C18H12As2 (P21/c)

This crystal was built from C18H12N2 (P21/c) by replacing N by As.

Our DFT code relaxed the cell in r2SCAN+D3(BJ), with our DFT code's soft PAW datasets, plane waves to 500 eV, Gaussian smearing of 0.02 eV. A copy was also relaxed with the hybrid HSE06+D3(BJ) (our DFT code).

Computing times, on virtual CPUs of a shared AMD EPYC server
Method | k-points | One run
r2SCAN+D3(BJ) (our DFT code) | 2×4×3 | 2.2 min on 2 CPUs
r2SCAN+D3(BJ) (VASP) | 2×4×3 | not given
MGGAC (VASP) | 2×4×3 | not given
r2SCAN+D3(BJ)-ATM (our DFT code) | 2×4×3 | 1.7 min on 6 CPUs
HISS+SOC (our DFT code) | 2×3×2 | 8.7 min on 12 CPUs
HSE06+D3(BJ) (our DFT code) | 2×3×2 | 97 s on 4 CPUs
One run is the wall time to compute the 64-atom cell from scratch, at fixed geometry with those k-points, plus any analysis of its bands, orbitals and charges, which differs between methods. Semilocal runs correct the energies, forces and stresses of HISS+SOC (our DFT code) and HSE06+D3(BJ) (our DFT code) for a coarse k-mesh, and a single run's time leaves them out.

An atom moved by 2.1 Å as the cell relaxed, so its bonds may not be those that it was built with. The cell's proportions changed by 56% as it relaxed. The formation energy's elemental references include diamond-cubic C. HSE06+D3(BJ) (our DFT code): In tests on layered crystals, this functional made a layer's own lattice about 1% too small, and put the layers about 3% too close. The HSE06+D3(BJ) k-mesh is coarse, which can put its gap about 0.05 eV off.

Monoclinic, P21/c (No. 14), with a = 13.519 Å, b = 7.349 Å, c = 7.456 Å, β = 97.7°
H 4e (0.4103, 0.228, 0.078), 4e (0.5014, 0.446, 0.309), 4e (0.5970, 0.170, 0.253), 4e (0.2202, 0.668, 0.181), 4e (0.0572, 0.688, 0.097), 4e (0.1740, 0.379, 0.178)
C 4e (0.2647, 0.106, 0.066), 4e (0.3682, 0.106, 0.100), 4e (0.5821, 0.448, 0.335), 4e (0.6358, 0.292, 0.306), 4e (0.2610, 0.790, 0.156), 4e (0.2102, 0.946, 0.090), 4e (0.1020, 0.964, 0.046), 4e (0.0681, 0.361, 0.493), 4e (0.0325, 0.824, 0.054)
As 4e (0.1778, 0.190, 0.485)

Band gap (eV): r2SCAN+D3(BJ) gives 2.82, HSE06+D3(BJ) gives 3.42
Formation energy (eV/atom): r2SCAN+D3(BJ) gives 0.048, HSE06+D3(BJ) gives 0.096
Volume per atom (Å³): r2SCAN+D3(BJ) gives 11.47, HSE06+D3(BJ) gives 11.38
Harmonic-mean electron mass (m_e): HSE06+D3(BJ) gives 2.282

In r2SCAN+D3(BJ) the gap is direct; the valence edge is mainly C p; the conduction edge is mainly C p. The machine-learned potential PET-OMAD-S+D3(BJ) has no result, as it relaxes the crystal to another structure.

At 0 K, rVV10 in our DFT code finds no imaginary vibration at the zone centre. In r2SCAN+D3(BJ) it is unstable against its elements.